Relaxed structures: CoNiAl2

In CoNiAl2, every Ni atom was replaced by Cu or Ir. Each began in the structure of CoNiAl2, and the atoms and the lattice relaxed within its symmetry.

CoNiAl2 (I4/mmm), relaxed in r2SCAN (VASP):
{"group": "I4/mmm", "cell": {"a": 3.973, "c": 11.667}, "sites": [["Al", "4c", 0, 0.5, 0], ["Al", "4d", 0, 0.5, 0.25], ["Co", "4e", 0, 0, 0.3774], ["Ni", "4e", 0, 0, 0.1282]]}

CoNiAl2 (I4/mmm), relaxed in PBEsol (VASP):
{"group": "I4/mmm", "cell": {"a": 3.988, "c": 11.592}, "sites": [["Al", "4c", 0, 0.5, 0], ["Al", "4d", 0, 0.5, 0.25], ["Co", "4e", 0, 0, 0.3772], ["Ni", "4e", 0, 0, 0.1279]]}

CoNiAl2 (I4/mmm), relaxed in WC (GPAW):
{"group": "I4/mmm", "cell": {"a": 4.003, "c": 11.608}, "sites": [["Al", "4c", 0, 0.5, 0], ["Al", "4d", 0, 0.5, 0.25], ["Co", "4e", 0, 0, 0.3771], ["Ni", "4e", 0, 0, 0.128]]}

CoNiAl2 (I4/mmm), relaxed in revTPSS (VASP):
{"group": "I4/mmm", "cell": {"a": 3.966, "c": 11.694}, "sites": [["Al", "4c", 0, 0.5, 0], ["Al", "4d", 0, 0.5, 0.25], ["Co", "4e", 0, 0, 0.3773], ["Ni", "4e", 0, 0, 0.1281]]}

CoCuAl2 (I4/mmm), relaxed in WC (GPAW):
{"group": "I4/mmm", "cell": {"a": 4.043, "c": 11.878}, "sites": [["Al", "4c", 0, 0.5, 0], ["Al", "4d", 0, 0.5, 0.25], ["Co", "4e", 0, 0, 0.379], ["Cu", "4e", 0, 0, 0.1316]]}

CoCuAl2 (I4/mmm), relaxed in revTPSS (VASP):
{"group": "I4/mmm", "cell": {"a": 4.028, "c": 11.827}, "sites": [["Al", "4c", 0, 0.5, 0], ["Al", "4d", 0, 0.5, 0.25], ["Co", "4e", 0, 0, 0.3787], ["Cu", "4e", 0, 0, 0.1314]]}

CoIrAl2 (I4/mmm), relaxed in r2SCAN (VASP):
{"group": "I4/mmm", "cell": {"a": 4.126, "c": 11.735}, "sites": [["Al", "4c", 0, 0.5, 0], ["Al", "4d", 0, 0.5, 0.25], ["Co", "4e", 0, 0, 0.3754], ["Ir", "4e", 0, 0, 0.1262]]}

CoIrAl2 (I4/mmm), relaxed in revTPSS (VASP):
{"group": "I4/mmm", "cell": {"a": 4.123, "c": 11.72}, "sites": [["Al", "4c", 0, 0.5, 0], ["Al", "4d", 0, 0.5, 0.25], ["Co", "4e", 0, 0, 0.3751], ["Ir", "4e", 0, 0, 0.1259]]}

CoIrAl2 (I4/mmm), held on the lattice of CoNiAl2, relaxed in r2SCAN (VASP):
{"group": "I4/mmm", "cell": {"a": 3.973, "c": 11.666}, "sites": [["Al", "4c", 0, 0.5, 0], ["Al", "4d", 0, 0.5, 0.25], ["Co", "4e", 0, 0, 0.3751], ["Ir", "4e", 0, 0, 0.1259]]}

CoIrAl2 (I4/mmm), held on the lattice of CoNiAl2, relaxed in PBEsol (VASP):
{"group": "I4/mmm", "cell": {"a": 3.989, "c": 11.592}, "sites": [["Al", "4c", 0, 0.5, 0], ["Al", "4d", 0, 0.5, 0.25], ["Co", "4e", 0, 0, 0.375], ["Ir", "4e", 0, 0, 0.1258]]}

CoIrAl2 (I4/mmm), held on the lattice of CoNiAl2, relaxed in revTPSS (VASP):
{"group": "I4/mmm", "cell": {"a": 3.966, "c": 11.695}, "sites": [["Al", "4c", 0, 0.5, 0], ["Al", "4d", 0, 0.5, 0.25], ["Co", "4e", 0, 0, 0.3748], ["Ir", "4e", 0, 0, 0.1257]]}
